Orthorhombic Ag2SiS3 from first principles

The starting structure is a calculated one from the Open Quantum Materials Database.

Our DFT code relaxed the cell in HSE06, with our DFT code's soft PAW datasets, plane waves to 420 eV, Gaussian smearing of 0.02 eV. A copy was also relaxed with r2SCAN (our DFT code) and the machine-learned potential PET-OMat-S.

Computing times, on virtual CPUs of a shared AMD EPYC server
Method | k-points | One run
HSE06 (our DFT code) | 4×4×4 | 2.2 min on 2 CPUs
HSE06 (VASP) | 3×3×3 | not given
r2SCAN (our DFT code) | 4×4×4 | 71 s on 1 CPU
LAK (VASP) | 4×4×4 | not given
HLE17 (VASP) | 4×4×4 | not given
HSE12s (our DFT code) | 3×3×3 | 63 s on 2 CPUs
PET-OMat-S | n/a | under 1 s on 1 CPU
One run is the wall time to compute the 12-atom cell from scratch, at fixed geometry with those k-points, plus any analysis of its bands, orbitals and charges, which differs between methods. Semilocal runs correct the energies, forces and stresses of HSE06 (VASP) and HSE12s (our DFT code) for a coarse k-mesh, and a single run's time leaves them out.

The formation energy's elemental references include the S8 molecule.

data_Ag2SiS3
_symmetry_space_group_name_H-M 'Cmc21'
_symmetry_Int_Tables_number 36
_cell_length_a 11.76
_cell_length_b 7.035
_cell_length_c 6.288
_cell_angle_alpha 90
_cell_angle_beta 90
_cell_angle_gamma 90
loop_
_atom_site_label
_atom_site_fract_x
_atom_site_fract_y
_atom_site_fract_z
Si1 0 0.654 0.472
S1 0 0.3706 0.3284
S2 0.3495 0.2941 0.3964
Ag1 0.1539 0.1425 0.4981

Si has 4 S at 2.08 to 2.25 Å; Ag has 4 S at 2.53 to 2.64 Å.

Property | HSE06 | r2SCAN | PET-OMat-S
Band gap (eV) | 2.44 | 1.69 | n/a
Formation energy (eV/atom) | −0.474 | −0.480 | −0.376
Volume per atom (Å³) | 21.68 | 21.31 | 21.82
Bulk modulus (GPa) | n/a | n/a | 53
Harmonic-mean electron mass (m_e) | n/a | 0.244 | n/a
Harmonic-mean hole mass (m_e) | n/a | 0.98 | n/a

In HSE06 the gap is indirect; the conduction edge is mainly S s and Ag s. Local-orbital LDA in the program CP2K disagrees on the band gap, giving 0.99 eV.

At 0 K, PBEsol in our DFT code finds no imaginary vibration at the zone centre.